Relaxed structures: Y3C2

In Y3C2, every C atom was replaced by B, Si or Ge. Each began in the structure of Y3C2, and the atoms and the lattice relaxed within its symmetry.

Y3C2 (R-3m), relaxed in r2SCAN+D3(BJ) (our DFT code):
{"group": "R-3m", "cell": {"a": 3.616, "c": 27.959}, "sites": [["C", "6c", 0, 0, 0.3902], ["Y", "3a", 0, 0, 0], ["Y", "6c", 0, 0, 0.2357]]}

Y3C2 (R-3m), relaxed in rVV10 (our DFT code):
{"group": "R-3m", "cell": {"a": 3.64, "c": 27.999}, "sites": [["C", "6c", 0, 0, 0.3906], ["Y", "3a", 0, 0, 0], ["Y", "6c", 0, 0, 0.2349]]}

Y3C2 (R-3m), relaxed in BEEF-vdW (VASP):
{"group": "R-3m", "cell": {"a": 3.628, "c": 28.048}, "sites": [["C", "6c", 0, 0, 0.3902], ["Y", "3a", 0, 0, 0], ["Y", "6c", 0, 0, 0.2357]]}

Y3C2 (R-3m), relaxed in optB88-vdW (VASP):
{"group": "R-3m", "cell": {"a": 3.615, "c": 27.86}, "sites": [["C", "6c", 0, 0, 0.3904], ["Y", "3a", 0, 0, 0], ["Y", "6c", 0, 0, 0.235]]}

Y3C2 (R-3m), relaxed in r2SCAN+rVV10 (our DFT code):
{"group": "R-3m", "cell": {"a": 3.621, "c": 28.043}, "sites": [["C", "6c", 0, 0, 0.3901], ["Y", "3a", 0, 0, 0], ["Y", "6c", 0, 0, 0.236]]}

Y3C2 (R-3m), relaxed in HSE06+D3(BJ) (our DFT code):
{"group": "R-3m", "cell": {"a": 3.581, "c": 27.568}, "sites": [["C", "6c", 0, 0, 0.3907], ["Y", "3a", 0, 0, 0], ["Y", "6c", 0, 0, 0.2352]]}

Y3C2 (R-3m), relaxed in LDA (SIESTA):
{"group": "R-3m", "cell": {"a": 3.55, "c": 27.496}, "sites": [["C", "6c", 0, 0, 0.3904], ["Y", "3a", 0, 0, 0], ["Y", "6c", 0, 0, 0.2346]]}

Y3B2 (R-3m), unstable to distortion according to a learned potential, relaxed in r2SCAN+D3(BJ) (our DFT code):
{"group": "R-3m", "cell": {"a": 3.665, "c": 29.574}, "sites": [["B", "6c", 0, 0, 0.3914], ["Y", "3a", 0, 0, 0], ["Y", "6c", 0, 0, 0.2282]]}

Y3B2 (R-3m), unstable to distortion according to a learned potential, relaxed in rVV10 (our DFT code):
{"group": "R-3m", "cell": {"a": 3.674, "c": 29.45}, "sites": [["B", "6c", 0, 0, 0.3917], ["Y", "3a", 0, 0, 0], ["Y", "6c", 0, 0, 0.227]]}

Y3B2 (R-3m), unstable to distortion according to a learned potential, relaxed in optB88-vdW (VASP):
{"group": "R-3m", "cell": {"a": 3.661, "c": 29.335}, "sites": [["B", "6c", 0, 0, 0.3915], ["Y", "3a", 0, 0, 0], ["Y", "6c", 0, 0, 0.2274]]}

Y3B2 (R-3m), unstable to distortion according to a learned potential, relaxed in r2SCAN+rVV10 (our DFT code):
{"group": "R-3m", "cell": {"a": 3.667, "c": 29.687}, "sites": [["B", "6c", 0, 0, 0.3913], ["Y", "3a", 0, 0, 0], ["Y", "6c", 0, 0, 0.2282]]}

Y3B2 (R-3m), unstable to distortion according to a learned potential, relaxed in HSE06+D3(BJ) (our DFT code):
{"group": "R-3m", "cell": {"a": 3.6, "c": 29.398}, "sites": [["B", "6c", 0, 0, 0.3915], ["Y", "3a", 0, 0, 0], ["Y", "6c", 0, 0, 0.227]]}

Y3Si2 (R-3m), unstable to distortion according to a learned potential, relaxed in r2SCAN+D3(BJ) (our DFT code):
{"group": "R-3m", "cell": {"a": 4.155, "c": 29.464}, "sites": [["Si", "6c", 0, 0, 0.3912], ["Y", "3a", 0, 0, 0], ["Y", "6c", 0, 0, 0.2272]]}

Y3Si2 (R-3m), unstable to distortion according to a learned potential, relaxed in rVV10 (our DFT code):
{"group": "R-3m", "cell": {"a": 4.044, "c": 30.151}, "sites": [["Si", "6c", 0, 0, 0.3913], ["Y", "3a", 0, 0, 0], ["Y", "6c", 0, 0, 0.2222]]}

Y3Si2 (R-3m), unstable to distortion according to a learned potential, relaxed in optB88-vdW (VASP):
{"group": "R-3m", "cell": {"a": 4.039, "c": 30.02}, "sites": [["Si", "6c", 0, 0, 0.3911], ["Y", "3a", 0, 0, 0], ["Y", "6c", 0, 0, 0.2229]]}

Y3Si2 (R-3m), unstable to distortion according to a learned potential, relaxed in r2SCAN+rVV10 (our DFT code):
{"group": "R-3m", "cell": {"a": 4.181, "c": 29.416}, "sites": [["Si", "6c", 0, 0, 0.3912], ["Y", "3a", 0, 0, 0], ["Y", "6c", 0, 0, 0.2279]]}

Y3Si2 (R-3m), unstable to distortion according to a learned potential, relaxed in HSE06+D3(BJ) (our DFT code):
{"group": "R-3m", "cell": {"a": 4.147, "c": 28.213}, "sites": [["Si", "6c", 0, 0, 0.392], ["Y", "3a", 0, 0, 0], ["Y", "6c", 0, 0, 0.2255]]}

Y3Ge2 (R-3m), unstable to distortion according to a learned potential, relaxed in rVV10 (our DFT code):
{"group": "R-3m", "cell": {"a": 4.092, "c": 30.13}, "sites": [["Ge", "6c", 0, 0, 0.3918], ["Y", "3a", 0, 0, 0], ["Y", "6c", 0, 0, 0.221]]}

Y3Ge2 (R-3m), unstable to distortion according to a learned potential, relaxed in BEEF-vdW (VASP):
{"group": "R-3m", "cell": {"a": 4.107, "c": 30.054}, "sites": [["Ge", "6c", 0, 0, 0.3913], ["Y", "3a", 0, 0, 0], ["Y", "6c", 0, 0, 0.2227]]}

Y3Ge2 (R-3m), unstable to distortion according to a learned potential, relaxed in optB88-vdW (VASP):
{"group": "R-3m", "cell": {"a": 4.129, "c": 29.443}, "sites": [["Ge", "6c", 0, 0, 0.392], ["Y", "3a", 0, 0, 0], ["Y", "6c", 0, 0, 0.223]]}

Y3Ge2 (R-3m), unstable to distortion according to a learned potential, relaxed in r2SCAN+rVV10 (our DFT code):
{"group": "R-3m", "cell": {"a": 4.211, "c": 29.367}, "sites": [["Ge", "6c", 0, 0, 0.3916], ["Y", "3a", 0, 0, 0], ["Y", "6c", 0, 0, 0.2278]]}

Y3Ge2 (R-3m), unstable to distortion according to a learned potential, relaxed in HSE06+D3(BJ) (our DFT code):
{"group": "R-3m", "cell": {"a": 4.18, "c": 28.258}, "sites": [["Ge", "6c", 0, 0, 0.3925], ["Y", "3a", 0, 0, 0], ["Y", "6c", 0, 0, 0.225]]}

Y3Ge2 (R-3m), unstable to distortion according to a learned potential, relaxed in LDA (SIESTA):
{"group": "R-3m", "cell": {"a": 4.007, "c": 29.128}, "sites": [["Ge", "6c", 0, 0, 0.3919], ["Y", "3a", 0, 0, 0], ["Y", "6c", 0, 0, 0.2213]]}

Y3B2 (R-3m), held on the lattice of Y3C2, relaxed in r2SCAN+D3(BJ) (our DFT code):
{"group": "R-3m", "cell": {"a": 3.616, "c": 27.981}, "sites": [["B", "6c", 0, 0, 0.3929], ["Y", "3a", 0, 0, 0], ["Y", "6c", 0, 0, 0.2246]]}

Y3B2 (R-3m), held on the lattice of Y3C2, relaxed in rVV10 (our DFT code):
{"group": "R-3m", "cell": {"a": 3.641, "c": 27.926}, "sites": [["B", "6c", 0, 0, 0.3931], ["Y", "3a", 0, 0, 0], ["Y", "6c", 0, 0, 0.2238]]}

Y3B2 (R-3m), held on the lattice of Y3C2, relaxed in optB88-vdW (VASP):
{"group": "R-3m", "cell": {"a": 3.616, "c": 27.834}, "sites": [["B", "6c", 0, 0, 0.3931], ["Y", "3a", 0, 0, 0], ["Y", "6c", 0, 0, 0.2239]]}

Y3B2 (R-3m), held on the lattice of Y3C2, relaxed in r2SCAN+rVV10 (our DFT code):
{"group": "R-3m", "cell": {"a": 3.621, "c": 28.069}, "sites": [["B", "6c", 0, 0, 0.3929], ["Y", "3a", 0, 0, 0], ["Y", "6c", 0, 0, 0.2246]]}

Y3B2 (R-3m), held on the lattice of Y3C2, relaxed in HSE06+D3(BJ) (our DFT code):
{"group": "R-3m", "cell": {"a": 3.582, "c": 27.548}, "sites": [["B", "6c", 0, 0, 0.3933], ["Y", "3a", 0, 0, 0], ["Y", "6c", 0, 0, 0.2239]]}
